Relaxed structures from a DFT study of interstitial N in YOF (R-3m)

They can include metastable forms and reference structures, such as a clean host or a free molecule. Learned potentials proposed many of the starting structures, and made any amorphous part.

A periodic cell (F22NO22Y22, charge -3), relaxed in r2SCAN:
67
Lattice="7.5924 -6.5752 0 -7.5924 -2.1917 6.2998 -1.8981 -7.6711 -6.2998" pbc="T T T"
F -0.026 -8.773 -5.631
Y 3.791 -13.235 -4.597
Y -1.865 -9.872 -4.592
Y 2.058 -9.766 -4.445
O 3.802 -11.164 -4.108
O -0.028 -10.978 -4.006
O -1.908 -7.7 -4.015
N 3.798 -8.767 -3.151
O -0.001 -13.182 -2.285
O -5.689 -9.859 -2.274
O -1.924 -9.861 -2.297
O -3.79 -6.599 -2.301
O -0.016 -6.591 -2.294
O 1.715 -9.968 -2.205
O 5.868 -9.968 -2.195
Y 3.796 -10.788 -1.855
Y 2.05 -7.767 -1.859
Y 5.537 -7.766 -1.856
Y -3.798 -10.948 -1.763
Y -0.071 -11.002 -1.702
Y -5.656 -7.646 -1.708
Y -1.896 -7.649 -1.72
Y 0.071 -4.443 -1.728
F -1.919 -12.075 -0.679
F 1.906 -12.086 -0.683
F -5.694 -12.023 -0.662
F -7.58 -8.769 -0.689
F -3.793 -8.757 -0.681
F -0.037 -8.754 -0.663
F -1.899 -5.502 -0.664
F 0.035 -2.186 -0.666
F 1.886 -5.466 -0.649
F 3.785 -8.772 -0.522
F -3.783 -10.947 0.519
F -1.882 -14.262 0.642
F 0.038 -10.971 0.66
F 1.919 -7.65 0.676
F 5.698 -7.704 0.66
F -5.697 -7.645 0.658
F -1.902 -7.637 0.679
F -3.797 -4.39 0.673
F -0.009 -4.386 0.684
F 3.772 -4.402 0.674
Y -7.662 -8.707 1.725
Y 0.075 -8.724 1.699
Y -5.694 -5.5 1.716
Y -1.934 -5.504 1.705
Y 1.911 -5.455 1.73
Y 3.799 -8.781 1.76
Y -2.05 -11.958 1.856
Y -3.794 -8.939 1.851
O -5.864 -9.754 2.194
O -1.714 -9.756 2.201
O 1.926 -9.865 2.294
O -7.575 -6.558 2.291
O -3.801 -6.551 2.296
O 3.784 -6.597 2.299
O 0.002 -6.545 2.283
O -1.9 -3.291 2.271
O 0.031 -8.75 4.002
O -5.683 -5.452 4.011
O -1.882 -5.46 3.997
O -3.799 -8.56 4.101
Y -0.01 -6.601 4.567
Y -3.788 -6.488 4.592
Y -5.724 -3.279 4.589
F -1.872 -7.657 5.622

A periodic cell (F22NO22Y22, charge -1), relaxed in r2SCAN:
67
Lattice="7.5924 -6.5752 0 -7.5924 -2.1917 6.2998 -1.8981 -7.6711 -6.2998" pbc="T T T"
F -0.057 -8.787 -5.63
Y 3.79 -13.206 -4.595
Y -1.926 -9.957 -4.588
Y 1.887 -9.89 -4.599
O 0.032 -10.957 -4.047
O 3.773 -11.001 -4.036
O -1.925 -7.734 -4.03
O 1.871 -7.713 -4.039
O -1.919 -9.934 -2.325
O 1.884 -9.901 -2.306
O 5.673 -9.906 -2.331
O -3.799 -6.616 -2.319
O -0.028 -6.614 -2.335
O 0.142 -13.194 -2.23
Y -3.836 -11.036 -1.784
Y -0.012 -11.03 -1.778
Y 3.776 -11 -1.765
Y -1.916 -7.732 -1.765
Y 1.869 -7.72 -1.759
Y 5.679 -7.697 -1.76
Y -0.037 -4.421 -1.78
Y -5.677 -7.737 -1.747
F -0.033 -2.16 -0.763
F -5.791 -12.065 -0.655
F -1.923 -12.111 -0.702
F 1.936 -12.063 -0.66
F -7.639 -8.818 -0.704
F -3.813 -8.844 -0.722
F -0.034 -8.795 -0.72
F 3.796 -8.818 -0.726
F -1.943 -5.536 -0.714
F 1.86 -5.539 -0.703
F -0.044 -4.289 0.466
F -5.726 -7.738 0.642
F -1.977 -7.735 0.634
F 1.916 -7.735 0.622
F 5.682 -7.717 0.644
F -1.929 -14.296 0.676
F -3.811 -11.004 0.654
F -0.041 -10.972 0.65
F -3.822 -4.402 0.669
F 3.792 -4.432 0.65
Y -1.923 -12.086 1.703
Y -7.629 -8.822 1.693
Y -3.822 -8.802 1.708
Y -0.033 -8.761 1.723
Y 3.753 -8.794 1.709
Y -5.736 -5.509 1.698
Y -1.98 -5.481 1.701
Y 1.932 -5.485 1.71
O -7.622 -6.614 2.228
N -0.023 -6.578 2.24
O -1.926 -9.898 2.265
O 1.852 -9.897 2.26
O -3.876 -6.63 2.255
O 3.813 -6.628 2.262
O -1.972 -3.284 2.26
O -0.027 -5.202 2.729
O -3.832 -8.821 3.981
O -0.035 -8.799 3.977
O -5.748 -5.514 3.978
O -3.837 -2.248 3.987
O -2.095 -5.531 4.064
Y -3.874 -6.633 4.546
Y -0.03 -6.566 4.538
Y -5.746 -3.315 4.539
F -1.916 -7.73 5.596

A periodic cell (F22NO22Y22, charge +1), relaxed in r2SCAN:
67
Lattice="7.5924 -6.5752 0 -7.5924 -2.1917 6.2998 -1.8981 -7.6711 -6.2998" pbc="T T T"
F -0.071 -8.783 -5.652
F 2.031 -11.984 -5.495
Y -1.936 -9.857 -4.574
Y 1.812 -9.812 -4.58
Y 3.814 -13.2 -4.536
O -0.037 -10.945 -4.049
O 1.87 -7.677 -4.028
O -1.889 -7.648 -3.993
O 3.915 -10.844 -3.892
N 4.276 -9.612 -3.148
O 5.532 -9.904 -2.424
O 0.005 -13.143 -2.305
O -5.721 -9.86 -2.276
O 1.792 -9.906 -2.286
O -1.934 -9.843 -2.314
O -3.822 -6.568 -2.283
O 0.036 -6.569 -2.278
Y -3.83 -10.94 -1.75
Y -0.053 -10.949 -1.775
Y 1.922 -7.72 -1.751
Y 5.693 -7.57 -1.763
Y -5.712 -7.683 -1.721
Y -1.896 -7.658 -1.719
Y 0.056 -4.435 -1.725
Y 3.642 -11.024 -1.52
F -0.15 -2.258 -0.809
F -5.728 -12.062 -0.672
F -1.887 -12.032 -0.73
F -3.801 -8.752 -0.679
F -7.6 -8.74 -0.656
F -0.028 -8.745 -0.688
F -1.907 -5.414 -0.71
F 1.944 -5.425 -0.661
F 1.849 -12.094 -0.64
F 3.817 -8.785 -0.615
F -3.793 -10.97 0.62
F 0.047 -10.921 0.638
F -1.941 -14.202 0.686
F -5.69 -7.674 0.718
F -1.903 -7.607 0.66
F 1.907 -7.642 0.66
F 5.721 -7.614 0.695
F -3.826 -4.418 0.729
F -0.005 -4.377 0.666
Y -1.771 -11.934 1.524
Y -3.785 -8.784 1.729
Y 3.781 -8.751 1.745
Y -7.599 -8.737 1.735
Y 0.04 -8.71 1.713
Y -1.889 -5.479 1.746
Y 1.91 -5.468 1.731
Y -5.682 -5.491 1.772
O 1.895 -9.857 2.293
O -1.808 -9.772 2.257
O -3.788 -6.586 2.314
O 3.805 -6.58 2.295
O -7.596 -6.547 2.303
O 0.015 -6.545 2.29
O -1.926 -3.276 2.271
O -3.805 -8.766 4.004
O 0.012 -8.729 4.023
O -5.695 -5.481 4.023
O -1.893 -5.459 4.011
Y -3.783 -6.561 4.564
Y 0.008 -6.56 4.558
Y -5.711 -3.281 4.559
F -1.913 -7.667 5.599

A periodic cell (F22NO22Y22, charge +3), relaxed in r2SCAN:
67
Lattice="7.5924 -6.5752 0 -7.5924 -2.1917 6.2998 -1.8981 -7.6711 -6.2998" pbc="T T T"
F 0.034 -8.733 -5.587
F 1.874 -11.976 -5.518
Y 3.827 -13.15 -4.574
Y -1.839 -9.816 -4.611
Y 1.872 -9.875 -4.487
O -0.011 -10.963 -4.007
O 3.802 -10.949 -3.985
O 2.005 -7.655 -3.981
O -1.871 -7.63 -4.043
O -0.035 -13.183 -2.338
O 1.876 -9.858 -2.267
O 5.761 -9.877 -2.321
O -1.894 -9.834 -2.347
O -3.795 -6.561 -2.293
O 0.035 -6.581 -2.328
Y -3.772 -10.934 -1.896
Y -0.045 -10.981 -1.762
Y 3.805 -10.974 -1.751
Y -5.714 -7.644 -1.822
Y -1.888 -7.645 -1.792
Y 0.065 -4.409 -1.796
Y 5.861 -7.794 -1.683
Y 1.795 -7.731 -1.698
F -3.851 -8.828 -0.876
F -1.922 -12.069 -0.773
F 3.817 -8.691 -0.783
F 2.042 -5.493 -0.784
F 1.837 -12.034 -0.724
F -7.505 -8.747 -0.689
F -0.019 -8.749 -0.696
F -1.851 -5.439 -0.734
F 0.121 -2.233 -0.749
F -5.742 -11.902 -0.644
F -1.868 -14.241 0.648
F -3.789 -11.107 0.551
F -1.978 -7.683 0.592
F 5.753 -7.661 0.613
F 1.882 -7.641 0.643
F 0.098 -4.419 0.605
F -0.089 -10.94 0.68
F -5.506 -7.574 0.714
F -3.807 -4.628 0.787
Y -3.853 -9.058 1.283
Y -5.847 -5.376 1.618
Y -1.756 -5.407 1.602
Y -1.913 -12.125 1.694
Y -7.577 -8.766 1.689
Y -0.051 -8.729 1.698
Y 3.793 -8.735 1.664
Y 1.901 -5.492 1.734
O 1.844 -9.813 2.202
O -7.579 -6.58 2.248
O 3.818 -6.568 2.23
O -1.854 -3.276 2.154
O -2.02 -9.867 2.272
O -0.028 -6.573 2.262
O -3.489 -7.044 2.475
N -2.805 -7.853 3.233
O -3.622 -8.573 3.946
O -5.56 -5.467 3.864
O -2.006 -5.435 3.92
O -3.797 -2.195 3.883
O 0.002 -8.774 3.996
Y -0.05 -6.57 4.542
Y -5.666 -3.212 4.495
Y -3.824 -6.261 4.896
F -1.958 -7.57 5.656

A periodic cell (F22NO22Y22, charge -2, atomic moments summing to 0.8 μB), relaxed in r2SCAN:
67
Lattice="7.5924 -6.5752 0 -7.5924 -2.1917 6.2998 -1.8981 -7.6711 -6.2998" pbc="T T T"
F -0.025 -8.766 -5.63
Y 3.79 -13.177 -4.576
Y -1.878 -9.862 -4.586
Y 2.002 -9.754 -4.476
O -0.022 -10.963 -4.012
O 3.797 -11.039 -4.031
O -1.915 -7.678 -4.009
N 3.797 -8.767 -3.152
O -0.003 -13.174 -2.288
O -5.689 -9.856 -2.27
O -1.926 -9.856 -2.298
O -3.793 -6.558 -2.296
O -0.006 -6.593 -2.288
O 1.736 -9.963 -2.208
O 5.847 -9.969 -2.21
Y -3.802 -10.96 -1.763
Y 3.795 -10.841 -1.767
Y 1.996 -7.775 -1.823
Y 5.593 -7.779 -1.827
Y -0.072 -10.997 -1.712
Y -5.671 -7.644 -1.716
Y -1.896 -7.648 -1.727
Y 0.069 -4.441 -1.727
F -5.7 -12.056 -0.683
F -1.918 -12.076 -0.684
F 1.912 -12.083 -0.677
F -7.596 -8.761 -0.683
F -0.031 -8.752 -0.663
F -3.794 -8.737 -0.694
F -1.897 -5.499 -0.66
F 1.926 -5.485 -0.667
F 0.029 -2.192 -0.672
F 3.797 -8.787 -0.514
F -3.795 -10.935 0.51
F -1.923 -14.242 0.663
F 0.032 -10.974 0.659
F -5.695 -7.65 0.656
F 5.703 -7.67 0.68
F -1.909 -7.641 0.673
F 1.92 -7.65 0.682
F -3.796 -4.411 0.69
F 0.006 -4.391 0.679
F 3.8 -4.387 0.689
Y -7.659 -8.709 1.724
Y 0.074 -8.728 1.708
Y -5.694 -5.502 1.723
Y -1.919 -5.506 1.712
Y 1.914 -5.45 1.732
Y -1.994 -11.95 1.82
Y -3.792 -8.884 1.763
Y 3.805 -8.766 1.76
O -5.844 -9.756 2.207
O -1.734 -9.762 2.205
O 1.928 -9.87 2.294
O -7.584 -6.557 2.285
O -3.798 -6.592 2.292
O 0.006 -6.552 2.286
O 3.797 -6.578 2.304
O -1.9 -3.296 2.266
O 0.025 -8.763 4.008
O -3.794 -8.686 4.027
O -5.674 -5.473 4.006
O -1.897 -5.477 3.993
Y -0.013 -6.604 4.565
Y -3.787 -6.549 4.573
Y -5.712 -3.288 4.582
F -1.899 -7.668 5.607

A periodic cell (F22NO22Y22, atomic moments summing to 0.7 μB), relaxed in r2SCAN:
67
Lattice="7.5924 -6.5752 0 -7.5924 -2.1917 6.2998 -1.8981 -7.6711 -6.2998" pbc="T T T"
F -0.036 -8.812 -5.615
Y 3.803 -13.21 -4.573
Y -1.924 -9.938 -4.595
Y 1.89 -9.881 -4.594
O 0.035 -10.982 -4.041
O 3.777 -11.007 -4.028
O -1.914 -7.724 -4.03
O 1.88 -7.707 -4.03
O -1.919 -9.934 -2.334
O 1.882 -9.897 -2.309
O 5.67 -9.897 -2.318
O -3.803 -6.62 -2.303
O -0.024 -6.615 -2.308
O 0.067 -13.229 -2.242
Y -3.841 -11.023 -1.774
Y -0.009 -11.024 -1.782
Y 3.772 -10.998 -1.763
Y -1.919 -7.732 -1.76
Y 1.88 -7.715 -1.753
Y 5.673 -7.687 -1.764
Y -0.04 -4.419 -1.772
Y -5.688 -7.729 -1.731
F -0.031 -2.085 -0.788
F -5.768 -12.069 -0.688
F -1.926 -12.096 -0.707
F 1.9 -12.077 -0.681
F -7.65 -8.838 -0.676
F -3.814 -8.844 -0.717
F -0.029 -8.813 -0.715
F 3.794 -8.801 -0.723
F -1.953 -5.527 -0.693
F 1.883 -5.533 -0.682
F -0.039 -4.247 0.456
F -5.725 -7.734 0.646
F -1.963 -7.733 0.636
F 1.904 -7.735 0.633
F 3.816 -4.422 0.646
F -1.931 -14.283 0.656
F -3.816 -11.007 0.663
F -0.043 -10.985 0.654
F 5.675 -7.728 0.671
F -3.856 -4.399 0.662
Y -1.936 -12.093 1.723
Y -0.033 -8.851 1.667
Y -7.61 -8.829 1.719
Y -3.823 -8.808 1.707
Y 3.755 -8.791 1.71
Y -5.761 -5.526 1.706
Y -2.077 -5.471 1.686
Y 2.023 -5.474 1.692
O -7.637 -6.625 2.235
N -0.026 -6.564 2.174
O -1.919 -9.908 2.266
O 1.844 -9.912 2.263
O -3.886 -6.622 2.261
O 3.822 -6.617 2.275
O -1.979 -3.307 2.268
O -0.027 -5.276 2.581
O -0.033 -8.701 3.918
O -3.823 -8.804 3.978
O -5.748 -5.516 3.984
O -3.841 -2.232 3.985
O -2.024 -5.557 4.053
Y -3.865 -6.621 4.55
Y -5.737 -3.308 4.532
Y -0.03 -6.583 4.66
F -1.901 -7.748 5.62

A periodic cell (F22NO22Y22, charge +2, atomic moments summing to 0.8 μB), relaxed in r2SCAN:
67
Lattice="7.5924 -6.5752 0 -7.5924 -2.1917 6.2998 -1.8981 -7.6711 -6.2998" pbc="T T T"
F -0.086 -8.771 -5.66
F 2.062 -11.967 -5.473
Y 3.808 -13.226 -4.56
Y -1.945 -9.86 -4.584
Y 1.785 -9.795 -4.616
O -0.037 -10.931 -4.063
O 1.862 -7.682 -4.023
O -1.896 -7.646 -4
O 3.926 -10.735 -3.868
N 4.267 -9.595 -3.158
O 5.427 -9.867 -2.454
O 0.016 -13.137 -2.316
O -5.734 -9.865 -2.274
O 1.854 -9.941 -2.284
O -1.934 -9.834 -2.325
O 0.036 -6.568 -2.274
O -3.838 -6.533 -2.303
Y -3.833 -10.932 -1.758
Y -0.043 -10.937 -1.81
Y -5.727 -7.698 -1.722
Y -1.895 -7.66 -1.727
Y 1.928 -7.723 -1.746
Y 5.698 -7.547 -1.746
Y 0.088 -4.452 -1.685
Y 3.593 -11.102 -1.432
F -1.859 -12.019 -0.772
F -0.181 -2.279 -0.832
F -5.725 -12.049 -0.666
F -3.809 -8.735 -0.689
F -0.019 -8.749 -0.717
F -1.922 -5.363 -0.721
F 1.96 -5.445 -0.654
F 1.835 -12.139 -0.604
F 3.82 -8.83 -0.626
F -7.622 -8.721 -0.646
F -3.762 -10.98 0.624
F 0.086 -10.909 0.6
F -1.98 -14.154 0.705
F 1.911 -7.662 0.659
F -1.897 -7.61 0.656
F 5.714 -7.621 0.679
F 0.007 -4.386 0.668
F -5.702 -7.681 0.751
F -3.839 -4.44 0.774
Y -1.68 -11.925 1.431
Y -3.788 -8.782 1.729
Y 3.77 -8.762 1.749
Y -7.608 -8.735 1.744
Y 0.045 -8.71 1.707
Y 1.92 -5.472 1.733
Y -5.675 -5.504 1.813
Y -1.877 -5.482 1.761
O -1.804 -9.827 2.247
O 1.884 -9.869 2.304
O -3.776 -6.594 2.327
O 3.812 -6.593 2.292
O -7.628 -6.512 2.331
O 0.025 -6.548 2.287
O -1.928 -3.276 2.268
O -3.798 -8.771 4.004
O 0.002 -8.725 4.016
O -5.683 -5.497 4.049
O -1.886 -5.458 4.018
Y 0.017 -6.556 4.546
Y -3.765 -6.561 4.576
Y -5.723 -3.283 4.561
F -1.908 -7.664 5.612

A periodic cell (F22NO22Y22, charge +3), relaxed in r2SCAN:
67
Lattice="7.5924 -6.5752 0 -7.5924 -2.1917 6.2998 -1.8981 -7.6711 -6.2998" pbc="T T T"
F 0.339 -8.548 -5.375
Y 3.737 -13.136 -4.573
Y 1.942 -9.945 -4.588
Y -1.865 -9.868 -4.541
O -1.948 -7.638 -4.066
O 0.016 -10.954 -4.037
O 3.809 -10.947 -3.99
N 3.85 -7.853 -3.028
O 0.108 -6.661 -2.458
O -0.04 -13.153 -2.35
O 1.855 -9.875 -2.289
O -5.688 -9.847 -2.295
O -1.889 -9.845 -2.307
O 5.799 -9.849 -2.252
O -3.843 -6.521 -2.299
O 3.843 -6.685 -2.239
Y -1.888 -7.643 -1.853
Y 1.835 -14.21 -1.831
Y -3.79 -10.966 -1.781
Y -0.036 -10.982 -1.766
Y 0.053 -4.447 -1.79
Y 3.809 -10.913 -1.728
Y 1.796 -7.776 -1.556
Y 5.852 -7.761 -1.497
F -3.784 -8.687 -0.871
F -7.745 -8.806 -0.764
F 1.954 -5.526 -0.753
F -1.865 -12.089 -0.716
F -0.015 -8.763 -0.679
F -1.827 -5.56 -0.744
F 1.754 -12.046 -0.604
F 3.786 -8.772 -0.58
F 0.178 -2.045 -0.563
F -3.816 -10.993 0.498
F -5.813 -7.819 0.613
F -3.781 -4.421 0.643
F 0.019 -4.358 0.603
F -1.98 -14.219 0.656
F -1.835 -7.748 0.668
F 1.866 -7.654 0.704
F 5.717 -7.678 0.724
F 3.81 -4.356 0.654
F -0.265 -10.769 0.898
Y -3.816 -8.46 1.274
Y -7.774 -8.665 1.609
Y -1.957 -12.102 1.701
Y 3.838 -8.769 1.745
Y 0.096 -8.669 1.707
Y -5.754 -5.405 1.715
Y -1.882 -5.421 1.677
Y 1.886 -5.439 1.696
O -7.632 -6.556 2.22
O -3.844 -6.553 2.226
O 3.769 -6.568 2.24
O -1.863 -3.285 2.248
O 1.925 -9.827 2.258
O -0.014 -6.531 2.251
O -4.966 -9.928 2.494
O -2.549 -9.896 2.452
O -0.093 -8.84 3.886
O -5.72 -5.468 3.963
O -1.941 -5.472 3.956
Y -0.056 -6.567 4.501
Y -3.813 -6.492 4.531
Y -5.665 -3.266 4.514
F -1.938 -7.698 5.571
F -3.877 -4.417 5.561

A periodic cell (F22NO22Y22, charge +3), relaxed in r2SCAN:
67
Lattice="7.5924 -6.5752 0 -7.5924 -2.1917 6.2998 -1.8981 -7.6711 -6.2998" pbc="T T T"
F 0.131 -8.696 -5.47
Y 3.724 -13.139 -4.577
Y 1.867 -9.972 -4.569
Y -1.878 -9.863 -4.56
O -1.947 -7.627 -4.073
O 0.003 -11.001 -3.996
O 3.76 -10.913 -3.994
N 2.524 -7.25 -2.953
O -0.051 -13.172 -2.267
O -5.679 -9.855 -2.251
O -1.885 -9.834 -2.33
O 1.797 -9.758 -2.295
O 5.705 -9.847 -2.27
O 0.038 -6.704 -2.303
O -3.844 -6.518 -2.327
Y -1.955 -7.622 -1.861
Y -5.738 -7.639 -1.755
Y -0.063 -11.012 -1.722
Y -3.765 -10.943 -1.742
Y 3.77 -10.93 -1.723
Y 0 -4.441 -1.733
Y 5.803 -7.766 -1.616
Y 1.494 -7.909 -1.131
F -3.75 -8.703 -0.848
F -1.919 -5.442 -0.767
F -5.708 -12.062 -0.659
F 1.864 -11.981 -0.701
F 3.705 -8.552 -0.709
F 2.018 -5.677 -0.679
F -1.906 -12.017 -0.649
F -7.602 -8.753 -0.64
F 0.053 -2.217 -0.633
F -0.229 -8.982 -0.473
F -2.011 -14.246 0.648
F -5.628 -7.635 0.629
F -1.764 -7.508 0.559
F -3.808 -10.853 0.666
F 5.702 -7.689 0.695
F 0.042 -4.453 0.651
F 3.783 -4.352 0.685
F -3.8 -4.315 0.661
F -0.01 -11.013 0.84
F 1.831 -7.747 0.986
Y -3.493 -8.551 1.311
Y -7.743 -8.694 1.657
Y -5.706 -5.488 1.742
Y -1.861 -5.423 1.737
Y -1.933 -12.011 1.758
Y 3.828 -8.783 1.811
Y 1.864 -5.496 1.786
Y 0.003 -8.829 1.939
O -5.414 -9.61 2.129
O -7.64 -6.623 2.307
O -3.735 -6.573 2.286
O 3.776 -6.569 2.288
O -1.859 -3.274 2.292
O 1.921 -9.911 2.382
O -1.955 -9.774 2.363
O -0.046 -6.598 2.354
O -3.992 -8.824 3.55
O -5.711 -5.53 4.032
O -1.915 -5.436 4.039
O 0.018 -8.802 4.137
Y -0.042 -6.564 4.589
Y -3.798 -6.438 4.582
Y -5.651 -3.296 4.618
F -2.148 -7.794 5.451

A periodic cell (F22NO22Y22, charge -1), relaxed in r2SCAN:
67
Lattice="7.5924 -6.5752 0 -7.5924 -2.1917 6.2998 -1.8981 -7.6711 -6.2998" pbc="T T T"
F -0.083 -8.72 -5.58
Y 3.797 -13.136 -4.613
Y -1.91 -9.854 -4.572
Y 1.907 -9.855 -4.616
O 0.013 -10.946 -4.03
O 3.804 -10.949 -4.05
O 1.896 -7.665 -4.041
O -1.923 -7.648 -4.011
O 0.02 -13.147 -2.324
O 5.702 -9.88 -2.328
O -5.674 -9.839 -2.316
O -1.893 -9.846 -2.31
O 1.927 -9.848 -2.33
O -3.797 -6.551 -2.315
O -0.001 -6.568 -2.32
Y 0.026 -10.94 -1.772
Y 3.807 -10.949 -1.768
Y -5.687 -7.663 -1.765
Y -1.905 -7.662 -1.757
Y 1.908 -7.662 -1.768
Y 5.702 -7.681 -1.774
Y 0.008 -4.377 -1.765
Y -3.792 -10.968 -1.719
O -3.788 -13.15 -0.93
F 1.901 -12.036 -0.71
F -1.685 -11.947 -0.657
F -7.578 -8.774 -0.721
F 0.014 -8.76 -0.726
F 3.813 -8.759 -0.731
F -3.788 -8.731 -0.706
F -1.887 -5.48 -0.693
F 1.879 -5.491 -0.71
F 0.001 -2.184 -0.734
F -5.877 -11.92 -0.649
F -5.717 -7.673 0.643
F 1.93 -7.685 0.64
F -3.788 -4.363 0.645
F -1.855 -14.268 0.678
F -3.785 -10.909 0.679
F 0.074 -10.906 0.712
F -1.878 -7.68 0.662
F 5.709 -7.737 0.695
F 0.006 -4.36 0.661
F 3.761 -4.39 0.675
Y -1.889 -12.046 1.681
Y -7.598 -8.764 1.715
Y -3.794 -8.75 1.712
Y 0.019 -8.755 1.716
Y 3.828 -8.764 1.721
Y -5.682 -5.469 1.719
Y -1.89 -5.472 1.729
Y 1.901 -5.479 1.716
O -3.821 -6.584 2.224
O 0.044 -6.582 2.23
O -1.89 -9.864 2.263
O 1.928 -9.848 2.285
O -7.584 -6.565 2.264
O 3.812 -6.567 2.26
O -1.892 -3.267 2.258
N -1.899 -5.481 3.917
O -3.805 -8.763 3.972
O -0.003 -8.754 3.973
O -5.691 -5.481 3.986
Y -5.697 -3.267 4.532
Y -3.784 -6.57 4.576
Y -0.001 -6.56 4.573
F -1.912 -7.892 5.644

A periodic cell (F22NO22Y22, charge -2, atomic moments summing to 0.7 μB), relaxed in r2SCAN:
67
Lattice="7.5924 -6.5752 0 -7.5924 -2.1917 6.2998 -1.8981 -7.6711 -6.2998" pbc="T T T"
F 1.934 -12.021 -5.554
F 0.013 -8.798 -5.531
Y 3.833 -13.123 -4.49
Y -1.875 -9.87 -4.516
Y 1.892 -9.863 -4.507
O 2.016 -14.194 -3.999
O -1.876 -7.662 -3.954
O 1.913 -7.661 -3.964
O 0.017 -10.987 -3.941
O 3.782 -10.931 -3.905
O -5.539 -9.943 -2.266
O 0.02 -13.072 -2.162
O 5.709 -9.884 -2.218
O -1.869 -9.846 -2.247
O 1.896 -9.839 -2.228
O -3.764 -6.569 -2.204
O 0.014 -6.556 -2.189
Y -3.729 -10.999 -1.673
Y 3.79 -10.973 -1.655
Y 0.016 -10.94 -1.652
Y -5.753 -7.778 -1.671
Y -1.887 -7.658 -1.676
Y 1.895 -7.65 -1.694
Y 5.668 -7.698 -1.668
Y 0.037 -4.372 -1.663
F -5.7 -12.041 -0.621
F -1.87 -12.019 -0.601
F 1.919 -12.017 -0.608
N -7.579 -8.799 -0.557
F -3.77 -8.793 -0.618
F -0.006 -8.761 -0.622
F 3.799 -8.778 -0.632
F -1.886 -5.478 -0.601
F 1.936 -5.478 -0.58
F 0.032 -2.167 -0.644
F 1.91 -7.692 0.644
F -3.8 -10.984 0.745
F -1.894 -7.691 0.734
F 5.718 -7.717 0.739
F -3.765 -4.37 0.741
F 0.037 -4.357 0.714
F -1.987 -14.153 0.786
F -0.003 -10.942 0.752
F -5.559 -7.61 0.777
Y -7.58 -8.742 1.726
Y -1.893 -12.045 1.802
Y -3.775 -8.761 1.792
Y 0.055 -8.742 1.821
Y 3.773 -8.742 1.829
Y -5.67 -5.513 1.807
Y -1.898 -5.46 1.803
Y 1.919 -5.558 1.865
O 1.914 -9.974 2.301
O -1.919 -9.879 2.335
O -7.587 -6.566 2.343
O -0.072 -6.517 2.297
O -1.848 -3.3 2.336
O -3.749 -6.57 2.379
F 1.922 -7.676 3.106
O -0.128 -8.835 4.023
O -3.8 -8.76 4.07
O -5.673 -5.518 4.075
O -1.875 -5.494 4.107
Y 0.091 -6.675 4.627
Y -3.775 -6.556 4.649
Y -5.68 -3.148 4.581
F -1.887 -7.707 5.7

A periodic cell (F22NO22Y22, charge -3), relaxed in r2SCAN:
67
Lattice="7.5924 -6.5752 0 -7.5924 -2.1917 6.2998 -1.8981 -7.6711 -6.2998" pbc="T T T"
F -0.059 -8.756 -5.66
Y 3.781 -13.145 -4.552
Y 1.857 -9.86 -4.626
Y -1.973 -9.848 -4.594
O 3.78 -10.955 -4.084
O 1.838 -7.689 -4.053
O -0.062 -10.906 -4.049
O -1.903 -7.651 -4.026
O 1.914 -9.905 -2.47
O -2.057 -9.91 -2.408
O 0.006 -6.466 -2.396
O -0.053 -13.178 -2.343
O 5.646 -9.856 -2.349
O -3.873 -6.508 -2.315
Y -3.87 -10.948 -1.803
Y -5.726 -7.658 -1.789
Y 5.675 -7.622 -1.815
Y -0.039 -4.364 -1.793
Y 3.701 -10.919 -1.704
Y -0.043 -10.757 -1.675
Y -1.833 -7.703 -1.705
Y 1.702 -7.806 -1.646
N -0.136 -8.715 -0.791
F 1.801 -12.171 -0.727
F -5.744 -12.066 -0.724
F -1.969 -12.035 -0.717
F -3.848 -8.765 -0.735
F -7.595 -8.74 -0.694
F 3.972 -8.664 -0.724
F -1.847 -5.487 -0.741
F 1.841 -5.415 -0.708
F -0.064 -2.201 -0.715
F 2.129 -9.865 0.014
F -1.915 -14.248 0.64
F -3.858 -10.939 0.635
F -3.68 -4.582 0.649
F -0.084 -11.058 0.699
F -5.707 -7.681 0.682
F -2.096 -7.592 0.733
F 5.719 -7.608 0.683
F 1.943 -7.5 0.702
F -0.046 -4.361 0.689
F 3.738 -4.38 0.684
Y -0.01 -8.775 1.424
Y 3.667 -8.804 1.627
Y -1.947 -12.047 1.703
Y -7.606 -8.743 1.716
Y -1.927 -5.506 1.72
Y -5.731 -5.389 1.664
Y -3.871 -8.758 1.751
Y 1.857 -5.43 1.752
O -1.933 -9.849 2.224
O -0.037 -6.584 2.233
O -7.617 -6.538 2.237
O -2.012 -3.291 2.214
O -3.893 -6.553 2.316
O 3.786 -6.584 2.264
O 1.822 -9.837 2.396
O -3.811 -8.738 3.97
O -1.943 -5.482 3.969
O -5.75 -5.448 3.984
O -3.855 -2.192 3.973
O -0.046 -8.722 4.07
Y -3.876 -6.59 4.534
Y -0.027 -6.567 4.513
Y -5.77 -3.253 4.56
F -1.97 -7.618 5.611
